Hf3ZrN4 (I4/mmm)

The starting structure is that of HfN (Fm-3m), with 1/4 of the Hf replaced by Zr in one ordered arrangement.

PBE: plane-wave DFT (Quantum ESPRESSO), gave the structure
PET-OMat-S: machine-learned potential, relaxed for itself

Computing times, on virtual CPUs of a shared server
Method | k-points | One run
PBE (Quantum ESPRESSO) | 11×11×11 | 2.2 min on 8 CPUs
PET-OMat-S | n/a | under 1 s on 1 CPU
One run is the wall time to compute the 8-atom cell from scratch, at fixed geometry with those k-points, plus any analysis of its bands, orbitals and charges, which differs between methods.

The density of states is a broadened average over interpolated bands, and can be 20% or more from the value at the Fermi level itself.

The crystal is tetragonal (I4/mmm). Its primitive cell in extended XYZ format, in Å:
8
Lattice="1.8559 -5.2603 0 5.5781 0 0 -3.717 2.6302 3.222" pbc="T T T"
N 0.931 1.315 1.611
N 1.831 -1.296 0
N -0.931 -1.315 1.611
N 5.603 -3.965 0
Zr 3.717 -2.63 0
Hf 0.928 -2.63 1.611
Hf 0 0 0
Hf 2.789 0 1.611

At 0 K, PET-OMat-S finds no imaginary vibration in a supercell of 64 atoms.

Property | PBE | PET-OMat-S
Formation energy (eV/atom) | −1.737 | −1.810
Volume per atom (Å³) | 11.82 | 11.77
Bulk modulus (GPa) | n/a | 251
Density of states at E_F (states/eV per atom) | 0.31 | n/a

It has no band gap in PBE, and the states at the Fermi level are mainly Hf d and Zr d.